Relaxed structures: InBP2

In InBP2, every In atom was replaced by Al or Ga. Each began in the structure of InBP2, and the atoms and the lattice relaxed within its symmetry.

AlBP2 (R3m), relaxed in PBE (VASP):
{"group": "R3m", "cell": {"a": 3.538, "c": 35.694}, "sites": [["Al", "3a", 0, 0, 0.2559], ["Al", "3a", 0, 0, 0.4955], ["B", "3a", 0, 0, 0.0066], ["B", "3a", 0, 0, 0.7455], ["P", "3a", 0, 0, 0.0616], ["P", "3a", 0, 0, 0.3227], ["P", "3a", 0, 0, 0.5613], ["P", "3a", 0, 0, 0.8009]]}

GaBP2 (R3m), relaxed in PBE (VASP):
{"group": "R3m", "cell": {"a": 3.547, "c": 35.417}, "sites": [["B", "3a", 0, 0, 0.0062], ["B", "3a", 0, 0, 0.7459], ["Ga", "3a", 0, 0, 0.2556], ["Ga", "3a", 0, 0, 0.4954], ["P", "3a", 0, 0, 0.0618], ["P", "3a", 0, 0, 0.3224], ["P", "3a", 0, 0, 0.5614], ["P", "3a", 0, 0, 0.8014]]}

GaBP2 (R3m), held on the lattice of InBP2, relaxed in PBE (VASP):
{"group": "R3m", "cell": {"a": 3.687, "c": 37.736}, "sites": [["B", "3a", 0, 0, 0.0076], ["B", "3a", 0, 0, 0.7466], ["Ga", "3a", 0, 0, 0.2546], ["Ga", "3a", 0, 0, 0.4942], ["P", "3a", 0, 0, 0.0618], ["P", "3a", 0, 0, 0.3228], ["P", "3a", 0, 0, 0.5614], ["P", "3a", 0, 0, 0.801]]}
